Crystal record: Cd2Mg3SSe4 (R3m)

Cd2Mg3SSe4 was built from Cd2Zn3SSe4 (R3m; itself made from ZnSe by substitution) by replacing Zn by Mg.

Method
Structure relaxed by r2SCAN in a DFT program. Also run on that structure: the hybrid HSE06. Relaxed separately: PBEsol and the machine-learned potential MACE-MPA-0.

Computing times, on virtual CPUs of a shared AMD EPYC server
Method | k-points | One run
r2SCAN | 9×9×9 | 3.8 min on 2 CPUs
PBEsol | 9×9×9 | 4 min on 1 CPU
r2SCAN+rVV10 | 9×9×9 | 94 s on 2 CPUs
HSE06 | 5×5×5 | 67 s on 6 CPUs
MACE-MPA-0 | n/a | under 1 s on 1 CPU
One run is the wall time to compute the 10-atom cell from scratch, at fixed geometry with those k-points, plus any analysis of its bands, orbitals and charges, which differs between methods.

The formation energy's elemental references include the S8 molecule.

Structure
The crystal is trigonal (R3m). Its primitive cell in fractional coordinates:
a, b, c = 4.224, 4.224, 17.366 Å; α, β, γ = 96.99°, 90°, 60°
S 0.2486 0.5027 0.2541
Mg 0.9985 0.003 0.0045
Mg 0.2012 0.5975 0.3963
Mg 0.8016 0.3968 0.5951
Se 0.6492 0.7016 0.0523
Se 0.8516 0.2969 0.4453
Se 0.4522 0.0955 0.6433
Se 0.0484 0.9033 0.8549
Cd 0.5978 0.8045 0.2067
Cd 0.4009 0.1982 0.7973

Properties
Band gap (eV): r2SCAN gives 1.92, HSE06 gives 2.35, PBEsol gives 1.32
Formation energy (eV/atom): r2SCAN gives −1.201, PBEsol gives −0.974, MACE-MPA-0 gives −1.016
Volume per atom (Å³): r2SCAN gives 26.57, PBEsol gives 26.20, MACE-MPA-0 gives 27.57
Bulk modulus (GPa): MACE-MPA-0 gives 46
Highest TO phonon at Γ (cm⁻¹): r2SCAN gives 368, PBEsol gives 361, MACE-MPA-0 gives 347

In r2SCAN the gap is direct; the valence edge is mainly Se p.

Stability
At 0 K, r2SCAN finds no imaginary vibration at the zone centre.